Relaxed structures: InSe

In a sheet of InSe, every Se atom was replaced by S or Te. Each began in the structure of InSe, and the atoms and the in-plane lattice relaxed within its symmetry.

A sheet of InSe, relaxed in r2SCAN (VASP):
4
Lattice="4.0354 0 0 -2.0177 3.4947 0 0 0 18.3844" pbc="T T F"
Se 2.018 1.165 6.528
In 0 2.33 7.793
In 0 2.33 10.591
Se 2.018 1.165 11.857

A sheet of InSe, relaxed in LDA (GPAW):
4
Lattice="3.9448 0 0 -1.9724 3.4163 0 0 0 18.3844" pbc="T T F"
Se 1.972 1.139 6.551
In 0 2.278 7.827
In 0 2.278 10.557
Se 1.972 1.139 11.834

A sheet of InTe, relaxed in LDA (GPAW):
4
Lattice="4.2238 0 0 -2.1119 3.6579 0 0 0 18.6911" pbc="T T F"
Te 2.112 1.219 6.606
In 0 2.439 7.984
In 0 2.439 10.708
Te 2.112 1.219 12.085

A sheet of InTe, held on the lattice of InSe, relaxed in r2SCAN (VASP):
4
Lattice="4.0354 0 0 -2.0177 3.4948 0 0 0 18.3844" pbc="T T F"
Te 2.018 1.165 6.271
In 0 2.33 7.806
In 0 2.33 10.579
Te 2.018 1.165 12.114
